Crystal record: W2Co5Ir5 (Pmma)

W2Co5Ir5 was built from WIr5 (Cmmm) by making a 2 + 2 superlattice of Ir and Co (100) planes.

VASP relaxed the cell in PBEsol, with PBE PAW potentials (Co, W_sv, Ir), a 450 eV cutoff, Gaussian smearing of 0.1 eV. That geometry also served for r2SCAN (VASP). A copy was also relaxed with the machine-learned potential SevenNet-0.

Computing times, on virtual CPUs of a shared AMD EPYC server
Method | k-points | One run
PBEsol (VASP) | 8×4×3 | not given
r2SCAN (VASP) | 8×4×3 | not given
SevenNet-0 | n/a | 1.4 s on 1 CPU
PBEsol+DMFT (w2dynamics) | 10×6×4 | 57 min on 16 CPUs
One run is the wall time to compute the 24-atom cell from scratch, at fixed geometry with those k-points, plus any analysis of its bands, orbitals and charges, which differs between methods. DMFT's k-points and times are for primitive cells, which can have fewer atoms, and one run covers its bands and all the iterations of its loop.

The density of states is a broadened average over interpolated bands, and can be 20% or more from the value at the Fermi level itself. The spins were started parallel, and another order may lie lower.

data_W2Co5Ir5
_symmetry_space_group_name_H-M 'Pmma'
_symmetry_Int_Tables_number 51
_cell_length_a 11.221
_cell_length_b 3.764
_cell_length_c 7.227
_cell_angle_alpha 90
_cell_angle_beta 90
_cell_angle_gamma 90
loop_
_atom_site_label
_atom_site_fract_x
_atom_site_fract_y
_atom_site_fract_z
W1 0.25 0 0.3936
W2 0.75 0 0.14
Co1 0.25 0.5 0.6204
Ir1 0.25 0.5 0.1323
Co2 0.0843 0 0.6176
Ir2 0.0866 0 0.1358
Co3 0.0816 0.5 0.3868
Ir3 0.583 0.5 0.1376

Property | PBEsol | SevenNet-0 | r2SCAN
Formation energy (eV/atom) | −0.069 | −0.084 | n/a
Spin moment per atom (μB) | 0.25 | n/a | 0.55
Volume per atom (Å³) | 12.72 | 13.37 | n/a
Bulk modulus (GPa) | n/a | 255 | n/a
Density of states within 0.4 eV of E_F (states/eV per atom) | 1.07 | n/a | 0.86

It has no band gap in PBEsol, and the states at the Fermi level are mainly Co d and Ir d. In Quantum ESPRESSO, PBEsol converged to another spin state. Dynamical mean-field theory (PBEsol+DMFT in w2dynamics; U = 7.3 eV and J = 0.88 eV on Co d) describes the paramagnet at 600 K. Such results depend on U and J. The paramagnet is a Fermi liquid. It has a mass enhancement of 1.5 and no large unscreened d moment.

At 0 K, SevenNet-0 finds no imaginary vibration in a supercell of 48 atoms.